Relaxed structures: WNi7

In WNi7, every W atom was replaced by Mn or Re. Each began in the structure of WNi7, and the atoms and the lattice relaxed within its symmetry.

WNi7 (P-6m2), relaxed in LDA (GPAW):
{"group": "P-6m2", "cell": {"a": 4.944, "c": 4.013}, "sites": [["Ni", "1d", "1/3", "2/3", 0.5], ["Ni", "3j", 0.0024, 0.5012, 0], ["Ni", "3k", 0.3396, 0.1698, 0.5], ["W", "1a", 0, 0, 0]]}

WNi7 (P-6m2), relaxed in MS-B86bl (VASP):
{"group": "P-6m2", "cell": {"a": 5.007, "c": 4.061}, "sites": [["Ni", "1d", "1/3", "2/3", 0.5], ["Ni", "3j", 0.0029, 0.5015, 0], ["Ni", "3k", 0.3398, 0.1699, 0.5], ["W", "1a", 0, 0, 0]]}

MnNi7 (P-6m2), spin-polarized, relaxed in r2SCAN (VASP):
{"group": "P-6m2", "cell": {"a": 4.99, "c": 4.05}, "sites": [["Mn", "1a", 0, 0, 0], ["Ni", "1d", "1/3", "2/3", 0.5], ["Ni", "3j", 0.0034, 0.5017, 0], ["Ni", "3k", 0.3429, 0.1714, 0.5]]}

MnNi7 (P-6m2), spin-polarized, relaxed in LDA (GPAW):
{"group": "P-6m2", "cell": {"a": 4.872, "c": 3.975}, "sites": [["Mn", "1a", 0, 0, 0], ["Ni", "1d", "1/3", "2/3", 0.5], ["Ni", "3j", 0.0013, 0.5007, 0], ["Ni", "3k", 0.3371, 0.1686, 0.5]]}

ReNi7 (P-6m2), relaxed in PBEsol (VASP):
{"group": "P-6m2", "cell": {"a": 4.967, "c": 4.065}, "sites": [["Ni", "1d", "1/3", "2/3", 0.5], ["Ni", "3j", 0.0004, 0.5002, 0], ["Ni", "3k", 0.3346, 0.1673, 0.5], ["Re", "1a", 0, 0, 0]]}

ReNi7 (P-6m2), relaxed in LDA (GPAW):
{"group": "P-6m2", "cell": {"a": 4.916, "c": 4.024}, "sites": [["Ni", "1d", "1/3", "2/3", 0.5], ["Ni", "3j", 0.0005, 0.5003, 0], ["Ni", "3k", 0.335, 0.1675, 0.5], ["Re", "1a", 0, 0, 0]]}

ReNi7 (P-6m2), relaxed in MS-B86bl (VASP):
{"group": "P-6m2", "cell": {"a": 4.973, "c": 4.067}, "sites": [["Ni", "1d", "1/3", "2/3", 0.5], ["Ni", "3j", 0.0007, 0.5003, 0], ["Ni", "3k", 0.3354, 0.1677, 0.5], ["Re", "1a", 0, 0, 0]]}
